Relaxed structures: Ni2Zn2SbAs

A uniaxial stress strained Ni2Zn2SbAs along [001]. Positive strain is tensile. The atoms and the rest of the lattice relaxed, so that the only stress is the imposed one.

Ni2Zn2SbAs (P4mm), -0.5% uniaxial strain along [001], relaxed in PBEsol:
{"group": "P4mm", "cell": {"a": 3.576, "c": 6.835}, "sites": [["As", "1a", 0, 0, 0.3581], ["Ni", "1a", 0, 0, 0.7311], ["Ni", "1b", 0.5, 0.5, 0.2668], ["Sb", "1b", 0.5, 0.5, 0.6343], ["Zn", "2c", 0, 0.5, 0.0048]]}

Ni2Zn2SbAs (P4mm), -1% uniaxial strain along [001], relaxed in PBEsol:
{"group": "P4mm", "cell": {"a": 3.581, "c": 6.8}, "sites": [["As", "1a", 0, 0, 0.3579], ["Ni", "1a", 0, 0, 0.7308], ["Ni", "1b", 0.5, 0.5, 0.2667], ["Sb", "1b", 0.5, 0.5, 0.635], ["Zn", "2c", 0, 0.5, 0.0048]]}

Ni2Zn2SbAs (P4mm), -1.5% uniaxial strain along [001], relaxed in PBEsol:
{"group": "P4mm", "cell": {"a": 3.587, "c": 6.766}, "sites": [["As", "1a", 0, 0, 0.3576], ["Ni", "1a", 0, 0, 0.7305], ["Ni", "1b", 0.5, 0.5, 0.2665], ["Sb", "1b", 0.5, 0.5, 0.6358], ["Zn", "2c", 0, 0.5, 0.0048]]}

Ni2Zn2SbAs (P4mm), -1.5% uniaxial strain along [001], other dimensions held, relaxed in PBEsol:
{"group": "P4mm", "cell": {"a": 3.569, "c": 6.766}, "sites": [["As", "1a", 0, 0, 0.3575], ["Ni", "1a", 0, 0, 0.7308], ["Ni", "1b", 0.5, 0.5, 0.2667], ["Sb", "1b", 0.5, 0.5, 0.6355], ["Zn", "2c", 0, 0.5, 0.0047]]}
